Relaxed structures: Mg3In2Sn3

In Mg3In2Sn3, one Sn atom in 12 (next to 4 In, 6 Mg and 2 Sn) was replaced by Cd or Bi. All runs used one cell of 32 atoms, in which the atoms and the lattice relaxed.

Cd substituting for Sn (next to 4 In, 6 Mg and 2 Sn) in Mg3In2Sn3 (P-1), 1 in 12, relaxed in PBEsol:
32
Lattice="-0.0003 -8.9776 -0.1133 8.5891 -4.4882 -0.0387 -2.127 -2.1232 9.7705" pbc="T T T"
Mg 4.288 -8.976 -0.089
Sn 6.437 -11.196 0.023
Mg 0.011 -4.494 -0.039
Mg 8.576 -4.484 -0.028
Sn 6.439 -6.766 0.077
Sn 2.113 -8.992 2.189
Mg 4.277 -11.204 2.329
Cd 6.44 -8.994 2.322
Sn 2.19 -4.503 2.251
Mg 4.282 -6.769 2.38
Mg 0.021 -6.71 2.364
Sn 6.438 -4.506 2.373
Mg 0.015 -2.278 2.415
In 2.161 -11.175 4.714
In 6.444 -11.166 4.717
In 0.015 -8.908 4.785
In 4.308 -8.929 4.785
In 2.182 -6.676 4.778
In 6.437 -6.695 4.813
In -0.001 -4.428 4.789
In 4.307 -4.427 4.923
Mg 6.447 -13.33 7.19
Sn 0.016 -11.079 7.239
Mg 2.206 -8.841 7.228
Mg 6.431 -8.846 7.247
Sn 0.008 -6.589 7.277
Mg 2.17 -4.352 7.284
Sn 4.322 -11.088 7.393
Sn 4.318 -6.58 7.473
Sn 0.031 -8.855 9.597
Mg 2.172 -6.611 9.722
Sn 0.017 -4.368 9.661

Cd substituting for Sn (next to 4 In, 6 Mg and 2 Sn) in Mg3In2Sn3 (P-1), 1 in 12, relaxed in r2SCAN (doubtful: the cells may differ in a second way, such as a distortion that only some of them made, so their differences needn't come from the stated change):
32
Lattice="0.0026 -8.8416 -0.1311 8.6467 -4.4236 0.008 -2.0774 -2.0742 10.0235" pbc="T T T"
Mg 8.631 -13.256 -0.111
Mg 4.308 -8.838 -0.087
Mg 0.012 -4.426 -0.061
Mg 4.337 -4.421 -0.024
Sn 6.468 -11.032 0.2
Sn 6.47 -6.671 0.282
Sn 2.124 -8.86 2.097
Sn 2.142 -4.439 2.153
Mg 4.259 -11.078 2.428
Mg 0.03 -6.638 2.418
Cd 6.452 -8.866 2.513
Mg 4.251 -6.663 2.489
Mg 0.032 -2.222 2.481
Sn 6.444 -4.458 2.593
In 2.216 -11.033 4.759
In 2.227 -6.552 4.832
In 0.045 -4.365 4.841
In 6.509 -10.999 4.913
In 0.083 -8.769 4.852
In 4.345 -8.812 4.996
In 6.508 -6.616 5.009
In 4.39 -4.383 5.213
Sn 0.127 -10.861 7.301
Mg 6.567 -13.091 7.398
Mg 2.343 -8.66 7.409
Sn 0.115 -6.447 7.371
Mg 6.53 -8.687 7.452
Mg 2.285 -4.247 7.488
Sn 4.433 -10.895 7.785
Sn 4.445 -6.445 7.854
Sn 0.103 -8.695 9.693
Sn 0.077 -4.277 9.758

Cd substituting for Sn (next to 4 In, 6 Mg and 2 Sn) in Mg3In2Sn3 (P-1), 1 in 12, relaxed in HSE06 (doubtful: the cells may differ in a second way, such as a distortion that only some of them made, so their differences needn't come from the stated change):
32
Lattice="0.0087 -8.9041 -0.1242 8.6795 -4.4606 0 -2.0962 -2.0948 10.0068" pbc="T T T"
Mg 4.33 -8.907 -0.085
Mg 0.013 -4.459 -0.059
Mg 8.664 -4.456 0.012
Sn 6.5 -11.126 0.195
Sn 6.494 -6.721 0.269
Sn 2.136 -8.922 2.113
Sn 2.154 -4.469 2.158
Mg 4.28 -11.164 2.408
Mg 0.036 -6.679 2.396
Cd 6.476 -8.933 2.51
Mg 4.265 -6.703 2.467
Mg 0.035 -2.236 2.453
Sn 6.475 -4.5 2.595
In 2.234 -11.1 4.769
In 0.082 -8.825 4.827
In 2.233 -6.594 4.841
In 0.046 -4.38 4.824
In 6.533 -11.071 4.937
In 4.356 -8.867 4.985
In 6.525 -6.663 5.027
In 4.4 -4.411 5.173
Sn 0.121 -10.955 7.276
Sn 0.1 -6.502 7.341
Mg 6.589 -13.211 7.413
Mg 2.342 -8.742 7.416
Mg 6.542 -8.77 7.477
Mg 2.282 -4.297 7.482
Sn 4.44 -10.998 7.749
Sn 4.451 -6.506 7.814
Sn 0.1 -8.766 9.68
Sn 0.074 -4.315 9.742
Mg 2.258 -6.555 9.972

Bi substituting for Sn (next to 4 In, 6 Mg and 2 Sn) in Mg3In2Sn3 (P-1), 1 in 12, relaxed in PBEsol:
32
Lattice="-0.0091 -9.1312 0.0034 8.535 -4.5567 0.0133 -2.1233 -2.2886 9.8193" pbc="T T T"
Mg 0.009 -9.133 0.008
Sn 2.125 -6.847 0.025
Mg 4.245 -4.56 0.011
Sn 2.13 -2.28 0.026
Bi 6.394 -9.119 2.346
Sn 6.402 -4.56 2.35
Sn 2.174 -9.129 2.38
Sn 2.078 -4.557 2.378
Mg 4.243 -11.457 2.467
Mg 0.014 -6.897 2.467
Mg 4.244 -6.789 2.468
Mg 0.013 -2.228 2.463
In 2.129 -11.421 4.898
In 6.41 -11.43 4.918
In 0.008 -9.141 4.939
In 2.141 -6.85 4.901
In 6.407 -6.83 4.931
In 4.264 -4.564 4.928
In 4.259 -9.14 4.977
In 0.006 -4.575 4.987
Mg 6.418 -13.695 7.377
Mg 2.118 -9.13 7.378
Mg 6.419 -9.129 7.384
Mg 2.139 -4.567 7.376
Sn 0.002 -11.415 7.483
Sn 4.269 -11.412 7.452
Sn 0.012 -6.849 7.478
Sn 4.277 -6.843 7.456
Sn 4.273 -13.73 9.765
Mg 2.139 -11.414 9.801
Mg 6.406 -11.407 9.804
Sn 4.271 -9.093 9.756

Bi substituting for Sn (next to 4 In, 6 Mg and 2 Sn) in Mg3In2Sn3 (P-1), 1 in 12, relaxed in r2SCAN (doubtful: it relaxed to a cell whose proportions differ from the given one's by over 8%):
32
Lattice="0.0041 -8.7874 -0.1675 8.6873 -4.3974 -0.0593 -2.1422 -2.0156 10.174" pbc="T T T"
Mg 0.028 -0.015 0.001
Sn 2.176 -6.605 0.064
Sn 2.174 -2.214 0.148
Bi 6.527 -8.792 2.108
Sn 6.498 -4.417 2.138
Mg 4.355 -11.075 2.36
Sn 2.249 -8.834 2.36
Mg 0.001 -6.722 2.488
Mg 4.327 -6.534 2.499
Sn 2.072 -4.431 2.453
Mg 0.002 -2.134 2.614
In 6.55 -10.885 4.809
In 2.177 -10.891 4.903
In 6.523 -6.457 4.886
In 4.367 -8.664 4.981
In 2.15 -6.487 5.011
In 4.362 -4.27 5.024
In 0.019 -8.696 5.13
In -0.001 -4.274 5.24
Mg 6.587 -12.994 7.409
Sn 4.387 -10.786 7.46
Mg 2.176 -8.596 7.5
Mg 6.576 -8.584 7.501
Sn 4.385 -6.376 7.541
Mg 2.178 -4.209 7.584
Sn 0.055 -10.807 7.757
Sn 0.03 -6.408 7.836
Sn 4.385 -13.045 9.723
Sn 4.383 -8.574 9.8
Mg 2.225 -10.81 9.99
Mg 6.537 -10.817 10.004
Mg 2.183 -6.425 10.091

Bi substituting for Sn (next to 4 In, 6 Mg and 2 Sn) in Mg3In2Sn3 (P-1), 1 in 12, relaxed in HSE06 (doubtful: the cells may differ in a second way, such as a distortion that only some of them made, so their differences needn't come from the stated change):
32
Lattice="0.0056 -8.8401 -0.1505 8.7265 -4.4252 -0.0668 -2.1696 -2.0466 10.1505" pbc="T T T"
Mg 0.032 -8.85 -0.145
Sn 2.18 -6.64 0.095
Sn 2.185 -2.224 0.159
Bi 6.539 -8.838 2.115
Sn 6.514 -4.43 2.152
Mg 4.367 -11.114 2.341
Sn 2.227 -8.882 2.4
Mg -0.02 -6.732 2.473
Mg 4.343 -6.577 2.457
Sn 2.073 -4.447 2.488
Mg -0.024 -2.151 2.569
In 6.577 -10.973 4.829
In 2.179 -10.978 4.943
In 4.38 -8.741 4.938
In 6.545 -6.521 4.889
In 2.158 -6.547 5.04
In 4.373 -4.315 4.957
In 0.014 -8.769 5.09
In -0.011 -4.323 5.195
Mg 6.616 -13.098 7.413
Sn 4.409 -10.874 7.436
Mg 2.179 -8.674 7.511
Mg 6.609 -8.661 7.495
Sn 4.404 -6.431 7.506
Mg 2.176 -4.259 7.583
Sn 0.049 -10.889 7.751
Sn 0.028 -6.471 7.823
Sn 4.388 -13.139 9.701
Sn 4.394 -8.644 9.766
Mg 2.218 -10.886 9.978
Mg 6.551 -10.897 9.99
Mg 2.18 -6.481 10.072
